Relaxed structures: KCaCl3

One point defect at a time was put into KCaCl3: Cl vacancy (site 1 of 2); Ca vacancy; Cu interstitial. The perfect cell has 30 atoms. Its lattice was held, and the atoms relaxed.

KCaCl3 (Cmcm), relaxed in r2SCAN+D4:
{"group": "Cmcm", "cell": {"a": 4.04, "b": 13.327, "c": 10.117}, "sites": [["Ca", "4a", 0, 0, 0], ["Cl", "4c", 0, 0.0709, 0.75], ["Cl", "8f", 0, 0.3664, 0.5561], ["K", "4c", 0, 0.2532, 0.25]]}

A neutral Cl vacancy (site 1 of 2) in KCaCl3 (Cmcm), 30-atom cell, spin-polarized, relaxed in r2SCAN:
{"group": "Amm2", "cell": {"a": 10.142, "b": 12.167, "c": 13.429}, "sites": [["Ca", "4c", 0.241, 0, 0.3324], ["Ca", "8f", 0.2501, 0.1664, 0.8338], ["Cl", "2b", 0.5, 0, 0.397], ["Cl", "4c", 0.1937, 0, 0.9665], ["Cl", "4c", 0.3064, 0, 0.7007], ["Cl", "4d", 0, 0.1659, 0.763], ["Cl", "4e", 0.5, 0.1656, 0.9048], ["Cl", "8f", 0.1936, 0.167, 0.4664], ["Cl", "8f", 0.3012, 0.1663, 0.2003], ["K", "2a", 0, 0, 0.5875], ["K", "2b", 0.5, 0, 0.0827], ["K", "4d", 0, 0.1648, 0.0903], ["K", "4e", 0.5, 0.1648, 0.5766]]}

A neutral Cl vacancy (site 1 of 2) in KCaCl3 (Cmcm), 30-atom cell, spin-polarized, relaxed in PBEsol:
{"group": "Amm2", "cell": {"a": 10.05, "b": 12.056, "c": 13.34}, "sites": [["Ca", "4c", 0.2425, 0, 0.3328], ["Ca", "8f", 0.2499, 0.1664, 0.8337], ["Cl", "2b", 0.5, 0, 0.3984], ["Cl", "4c", 0.1939, 0, 0.9662], ["Cl", "4c", 0.3063, 0, 0.7009], ["Cl", "4d", 0, 0.1661, 0.7624], ["Cl", "4e", 0.5, 0.1659, 0.905], ["Cl", "8f", 0.1936, 0.1669, 0.4659], ["Cl", "8f", 0.3009, 0.166, 0.2006], ["K", "2a", 0, 0, 0.5875], ["K", "2b", 0.5, 0, 0.0816], ["K", "4d", 0, 0.1646, 0.0908], ["K", "4e", 0.5, 0.165, 0.5766]]}

A neutral Cl vacancy (site 1 of 2) in KCaCl3 (Cmcm), 30-atom cell, spin-polarized, relaxed in r2SCAN+D4:
{"group": "Amm2", "cell": {"a": 10.117, "b": 12.12, "c": 13.327}, "sites": [["Ca", "4c", 0.2401, 0, 0.3321], ["Ca", "8f", 0.2501, 0.1664, 0.8339], ["Cl", "2b", 0.5, 0, 0.3961], ["Cl", "4c", 0.1935, 0, 0.9675], ["Cl", "4c", 0.3065, 0, 0.6998], ["Cl", "4d", 0, 0.1658, 0.7633], ["Cl", "4e", 0.5, 0.1654, 0.9049], ["Cl", "8f", 0.1934, 0.1669, 0.4672], ["Cl", "8f", 0.3011, 0.1664, 0.1994], ["K", "2a", 0, 0, 0.5873], ["K", "2b", 0.5, 0, 0.0836], ["K", "4d", 0, 0.1647, 0.0902], ["K", "4e", 0.5, 0.1646, 0.5768]]}

A neutral Ca vacancy in KCaCl3 (Cmcm), 30-atom cell, spin-polarized, relaxed in r2SCAN (doubtful: the cell, or its vacuum, may be too small for this result):
{"group": "C2/m", "cell": {"a": 13.429, "b": 12.167, "c": 10.142, "beta": 90.0}, "sites": [["Ca", "2c", 0, 0, 0.5], ["Ca", "4g", 0, 0.3362, 0], ["Ca", "4h", 0, 0.3334, 0.5], ["Cl", "4i", 0.0555, 0, 0.753], ["Cl", "4i", 0.1308, 0.5, 0.0607], ["Cl", "4i", 0.1337, 0.5, 0.4507], ["Cl", "8j", 0.0696, 0.3348, 0.7511], ["Cl", "8j", 0.1334, 0.1691, 0.4407], ["Cl", "8j", 0.1698, 0.1976, 0.0459], ["K", "4i", 0.2468, 0, 0.2406], ["K", "8j", 0.2337, 0.156, 0.7298]]}

A neutral Ca vacancy in KCaCl3 (Cmcm), 30-atom cell, spin-polarized, relaxed in PBEsol (doubtful: the cell, or its vacuum, may be too small for this result):
{"group": "C2/m", "cell": {"a": 13.34, "b": 12.056, "c": 10.05, "beta": 90.0}, "sites": [["Ca", "2c", 0, 0, 0.5], ["Ca", "4g", 0, 0.3361, 0], ["Ca", "4h", 0, 0.3335, 0.5], ["Cl", "4i", 0.056, 0, 0.7531], ["Cl", "4i", 0.1305, 0.5, 0.0601], ["Cl", "4i", 0.1336, 0.5, 0.4509], ["Cl", "8j", 0.0699, 0.3351, 0.751], ["Cl", "8j", 0.133, 0.1689, 0.4407], ["Cl", "8j", 0.1696, 0.1985, 0.0457], ["K", "4i", 0.2476, 0, 0.2393], ["K", "8j", 0.2333, 0.1565, 0.7294]]}

A neutral Cu interstitial in KCaCl3 (Cmcm), 30-atom cell, relaxed in r2SCAN:
{"group": "Amm2", "cell": {"a": 10.142, "b": 12.167, "c": 13.429}, "sites": [["Ca", "4c", 0.2492, 0, 0.9937], ["Ca", "8f", 0.2581, 0.1702, 0.4939], ["Cl", "2a", 0, 0, 0.9212], ["Cl", "2b", 0.5, 0, 0.0623], ["Cl", "4c", 0.1871, 0, 0.627], ["Cl", "4c", 0.3066, 0, 0.3627], ["Cl", "4d", 0, 0.1574, 0.4264], ["Cl", "4e", 0.5, 0.1618, 0.5734], ["Cl", "8f", 0.1929, 0.1669, 0.1266], ["Cl", "8f", 0.304, 0.1669, 0.8589], ["Cu", "2a", 0, 0, 0.5264], ["K", "2a", 0, 0, 0.2384], ["K", "2b", 0.5, 0, 0.7517], ["K", "4d", 0, 0.1721, 0.7511], ["K", "4e", 0.5, 0.1642, 0.2406]]}

A neutral Cu interstitial in KCaCl3 (Cmcm), 30-atom cell, relaxed in PBEsol:
{"group": "Amm2", "cell": {"a": 10.05, "b": 12.056, "c": 13.34}, "sites": [["Ca", "4c", 0.2491, 0, 0.9938], ["Ca", "8f", 0.2569, 0.1696, 0.494], ["Cl", "2a", 0, 0, 0.9209], ["Cl", "2b", 0.5, 0, 0.0629], ["Cl", "4c", 0.1895, 0, 0.6276], ["Cl", "4c", 0.3068, 0, 0.363], ["Cl", "4d", 0, 0.1569, 0.4252], ["Cl", "4e", 0.5, 0.1621, 0.573], ["Cl", "8f", 0.1933, 0.1669, 0.1262], ["Cl", "8f", 0.3039, 0.1669, 0.8597], ["Cu", "2a", 0, 0, 0.5276], ["K", "2a", 0, 0, 0.2387], ["K", "2b", 0.5, 0, 0.751], ["K", "4d", 0, 0.1717, 0.7509], ["K", "4e", 0.5, 0.1645, 0.24]]}
